Computed properties of MnFePt (P3m1)

This crystal was derived from MnFeCo (P3m1; itself made from Fe by substitution) by replacing Co by Pt.

We optimised the atoms and lattice with plane-wave LDA in VASP, keeping the symmetry. For comparison we relaxed it with the machine-learned potential SevenNet-0.

Computing times, on virtual CPUs of a shared server
Method | k-points | One run
LDA (VASP) | 18×18×7 | 2.3 min on 1 CPU
r2SCAN (VASP) | 18×18×7 | 13 min on 2 CPUs
SevenNet-0 | n/a | under 1 s on 1 CPU
One run is the wall time to compute the 3-atom cell from scratch, at fixed geometry with those k-points, plus any analysis of its bands, orbitals and charges, which differs between methods.

The density of states is a broadened average over interpolated bands, and can be 20% or more from the value at the Fermi level itself. The properties listed below are for a state with no moment on Fe or Mn. The formation energy's elemental references include antiferromagnetic fcc Mn. The Fermi velocity is from interpolated bands, which at times puts it 10 to 20% too low.

The crystal is trigonal (P3m1). Its primitive cell in POSCAR format:
MnFePt
1.0
2.5708 0 0
-1.2854 2.2264 0
0 0 6.1733
Mn Fe Pt
1 1 1
Direct
0.3333 0.6667 0.3557
0.6667 0.3333 0.6436
0 0 0.0007

Property | Method and value
Formation energy (eV/atom) | LDA gives 0.009, SevenNet-0 gives −0.021
Volume per atom (Å³) | LDA gives 11.78, SevenNet-0 gives 12.63
Bulk modulus (GPa) | SevenNet-0 gives 251
Density of states at E_F (states/eV per atom) | LDA gives 1.31
Mean Fermi velocity (10⁵ m/s) | LDA gives 3.2

It has no band gap in LDA, and the states at the Fermi level are mainly Fe d and Mn d.

At 0 K, SevenNet-0 finds no imaginary vibration in a supercell of 48 atoms.